Relaxed structures from a DFT study of interstitial Al in SiC (F-43m)

They can include metastable forms and reference structures, such as a clean host or a free molecule. Learned potentials proposed many of the starting structures, and made any amorphous part.

A periodic cell (AlC36Si36, charge +2, net moment 1 μB), relaxed in DD-RSH-CAM:
73
Lattice="0 -4.3567 8.7134 8.7134 0 4.3567 -4.3567 8.7134 0" pbc="T T T"
C 1.107 1.079 1.069
C -1.084 3.259 1.074
Si 0.02 2.17 2.15
Si 2.183 0.01 2.186
Si -2.162 4.349 2.168
Si 2.167 4.337 2.168
Si 0.024 6.528 2.189
C -1.061 1.058 3.221
C 1.096 -1.091 3.253
C 3.276 1.079 3.259
C 1.088 3.25 3.26
C -1.083 5.435 3.26
C 3.242 5.416 3.278
C 1.102 7.617 3.265
Si 0.014 -0.013 4.341
Si 4.365 -0.008 4.347
Si 2.204 2.173 4.33
Si 0.027 4.369 4.328
Si -2.163 6.548 4.332
Si 8.705 0.01 4.366
Si 6.545 2.147 4.363
Si 4.361 4.342 4.352
Si 2.17 6.53 4.362
C 3.283 -1.102 5.434
C 1.131 1.06 5.416
C 5.454 1.07 5.439
C -1.082 3.256 5.431
C 3.273 3.258 5.428
C 1.091 5.429 5.446
C -3.272 5.466 5.412
C 3.282 7.604 5.43
C 5.435 5.423 5.464
Si 0.009 -2.188 6.532
Si 2.207 -0.024 6.525
Si 6.54 -0.025 6.508
Al -2.171 2.169 6.523
Si 0.194 2.167 6.52
Si 4.353 2.162 6.504
Si 2.206 4.36 6.518
Si -2.165 4.541 6.522
Si 0.024 6.543 6.521
Si 4.354 6.532 6.544
C 1.094 -1.092 7.61
C 5.464 -1.095 7.618
C -1.082 1.08 7.614
C 3.28 1.082 7.616
C -3.256 3.26 7.614
C 1.123 3.278 7.626
C 5.433 3.27 7.583
C 3.278 5.433 7.614
C -1.061 5.474 7.634
Si 6.543 2.163 8.513
Si 2.185 -2.167 8.716
Si 6.538 -2.208 8.691
Si 0.025 -0.025 8.722
Si 4.347 -0.028 8.684
Si 2.187 2.162 8.703
Si 0.012 4.356 8.71
Si 4.361 4.354 8.697
Si -2.168 2.174 8.894
C 5.447 -3.273 9.792
C 3.276 -1.088 9.803
C 7.645 -1.128 9.772
C 1.091 1.085 9.791
C 5.452 1.077 9.794
C -1.062 3.28 9.828
C 3.248 3.279 9.779
Si 4.348 -2.204 10.879
Si 6.539 -0.198 10.884
Si 4.178 2.169 10.887
Si 2.166 4.363 10.888
C 7.636 -3.282 11.968
C 5.436 -1.135 11.991

A periodic cell (AlC36Si36, charge +1), relaxed in DD-RSH-CAM:
73
Lattice="0 -4.3567 8.7134 8.7134 0 4.3567 -4.3567 8.7134 0" pbc="T T T"
Si -0.008 0.009 0.009
C 1.106 1.079 1.07
C -1.083 3.258 1.074
Si 2.183 0.01 2.184
Si 0.019 2.17 2.15
Si -2.16 4.348 2.168
Si 2.167 4.338 2.167
Si 0.022 6.528 2.187
C -1.06 1.056 3.221
C 1.096 -1.091 3.252
C 3.276 1.079 3.259
C 1.088 3.249 3.259
C -1.083 5.435 3.259
C 3.243 5.415 3.278
C 1.101 7.616 3.266
Si 0.014 -0.012 4.34
Si 4.365 -0.007 4.347
Si 2.203 2.174 4.33
Si 0.024 4.367 4.329
Si -2.163 6.548 4.331
Si 6.546 2.148 4.363
Si 4.362 4.343 4.352
Si 2.171 6.529 4.362
C 3.282 -1.102 5.434
C 1.13 1.06 5.415
C 5.454 1.07 5.439
C -1.081 3.258 5.428
C 3.274 3.258 5.429
C 1.09 5.429 5.445
C -3.273 5.468 5.41
C 3.281 7.603 5.431
C 5.435 5.421 5.465
Si 0.008 -2.189 6.531
Si 2.207 -0.022 6.526
Si 6.541 -0.023 6.509
Al -2.17 2.171 6.524
Si 0.192 2.164 6.523
Si 4.355 2.162 6.505
Si 2.205 4.361 6.517
Si -2.166 4.542 6.521
Si 0.023 6.542 6.522
Si 4.355 6.531 6.543
C 1.095 -1.093 7.608
C 5.464 -1.096 7.618
C -1.079 1.079 7.617
C 3.282 1.083 7.616
C -3.258 3.261 7.615
C 1.122 3.28 7.627
C 5.433 3.271 7.584
C 3.278 5.434 7.613
C -1.06 5.474 7.633
Si 6.542 2.162 8.512
Si 2.185 -2.168 8.716
Si 6.537 -2.208 8.692
Si 0.024 -0.024 8.72
Si 4.35 -0.025 8.686
Si 2.186 2.161 8.703
Si 0.01 4.358 8.71
Si 4.362 4.356 8.697
Si -2.168 2.172 8.893
C 5.447 -3.273 9.793
C 3.276 -1.088 9.803
C 7.646 -1.128 9.771
C 1.09 1.084 9.791
C 5.452 1.077 9.794
C -1.061 3.28 9.827
C 3.249 3.28 9.778
Si 4.348 -2.203 10.88
Si 6.54 -0.195 10.885
Si 4.181 2.168 10.886
Si 2.167 4.363 10.889
C 7.637 -3.283 11.968
C 5.436 -1.136 11.992

A periodic cell (AlC36Si36, charge +1), relaxed in DD-RSH-CAM:
73
Lattice="0 -4.3567 8.7134 8.7134 0 4.3567 -4.3567 8.7134 0" pbc="T T T"
C 1.08 1.074 1.072
C -1.085 3.283 1.054
Si 0.009 2.194 2.134
Si -2.169 4.377 2.132
Si 2.174 -0.009 2.155
Si 0.013 6.543 2.177
C 1.113 -1.128 3.219
C -1.096 1.086 3.237
C 1.083 3.26 3.245
C 3.285 5.435 3.25
C 3.2 1.038 3.297
C -1.085 5.433 3.258
C 1.092 7.624 3.27
Si 0.066 -0.04 4.221
Si 2.15 2.189 4.349
Si 0.014 4.341 4.332
Si -2.17 6.518 4.347
Si 2.18 6.53 4.337
Si 4.35 -0.015 4.36
Si 6.536 2.164 4.356
Si 4.349 4.352 4.354
C 3.243 -1.096 5.43
C 5.441 1.083 5.437
C 3.247 3.269 5.434
C -3.267 5.447 5.433
C 1.087 5.431 5.423
C 5.464 5.449 5.405
C 3.27 7.617 5.419
C 1.018 1.103 5.461
C -1.074 3.216 5.456
Al -1.269 0.901 5.954
Si 0.003 -2.174 6.529
Si 2.159 -0.012 6.523
Si 6.515 -0.023 6.489
Si 4.336 2.172 6.5
Si -2.188 4.35 6.533
Si 2.229 4.411 6.517
Si -0.017 6.52 6.492
Si 4.366 6.529 6.488
Si 0.206 2.395 6.662
C 5.427 -1.109 7.546
C 1.075 -1.085 7.608
C 3.251 1.089 7.598
C -3.255 3.262 7.621
C 5.417 3.305 7.564
C -1.087 5.434 7.611
C 3.296 5.473 7.599
C -0.89 1.29 7.729
C 1.225 3.398 7.695
Si 6.496 2.255 8.58
Si 2.151 -2.188 8.691
Si 6.484 -2.193 8.659
Si 4.33 -0.062 8.659
Si 0.037 0.034 8.715
Si -2.144 2.212 8.714
Si 2.224 2.186 8.745
Si 0.004 4.373 8.739
Si 4.353 4.375 8.705
C 5.458 1.099 9.747
C 5.444 -3.296 9.818
C 3.209 -1.113 9.786
C 7.637 -1.078 9.752
C 1.119 1.104 9.818
C -1.082 3.287 9.818
C 3.307 3.268 9.809
Si 5.874 -0.666 10.435
Si 4.244 -2.278 10.891
Si 2.179 0 10.88
Si 4.379 2.184 10.897
Si 2.182 4.339 10.887
C 7.621 -3.264 11.961
C 5.335 -1.205 12.048
Si 4.355 4.351 13.051
